Relaxed structures: LaAgOS

One point defect at a time was put into LaAgOS: O vacancy; Ag-on-S antisite. The perfect cell has 32 atoms. Its lattice was held, and the atoms relaxed.

A neutral O vacancy in LaAgOS (P4/nmm), 32-atom cell, relaxed in PBEsol (Quantum ESPRESSO):
{"group": "I-4m2", "cell": {"a": 8.066, "c": 17.696}, "sites": [["Ag", "2c", 0, 0.5, 0.25], ["Ag", "2d", 0, 0.5, 0.75], ["Ag", "4e", 0, 0, 0.2487], ["Ag", "8h", 0.2447, 0.2553, 0.25], ["La", "8i", 0, 0.2509, 0.4302], ["La", "8i", 0, 0.2598, 0.9268], ["O", "2b", 0, 0, 0.5], ["O", "4f", 0, 0.5, 0.5001], ["O", "8g", 0.2456, 0.2456, 0], ["S", "8i", 0, 0.2366, 0.1467], ["S", "8i", 0, 0.2519, 0.6545]]}

A neutral Ag-on-S antisite in LaAgOS (P4/nmm), 32-atom cell, relaxed in PBEsol (Quantum ESPRESSO):
{"group": "I4mm", "cell": {"a": 8.066, "c": 17.696}, "sites": [["Ag", "2a", 0, 0, 0.3959], ["Ag", "8d", 0, 0.2497, 0.4997], ["Ag", "8d", 0, 0.2499, 0.0014], ["La", "2a", 0, 0, 0.1841], ["La", "2a", 0, 0, 0.6751], ["La", "4b", 0, 0.5, 0.1809], ["La", "8c", 0.2438, 0.2438, 0.8187], ["O", "8d", 0, 0.248, 0.7474], ["O", "8d", 0, 0.2507, 0.2532], ["S", "2a", 0, 0, 0.9038], ["S", "4b", 0, 0.5, 0.4048], ["S", "8c", 0.2484, 0.2484, 0.0971]]}
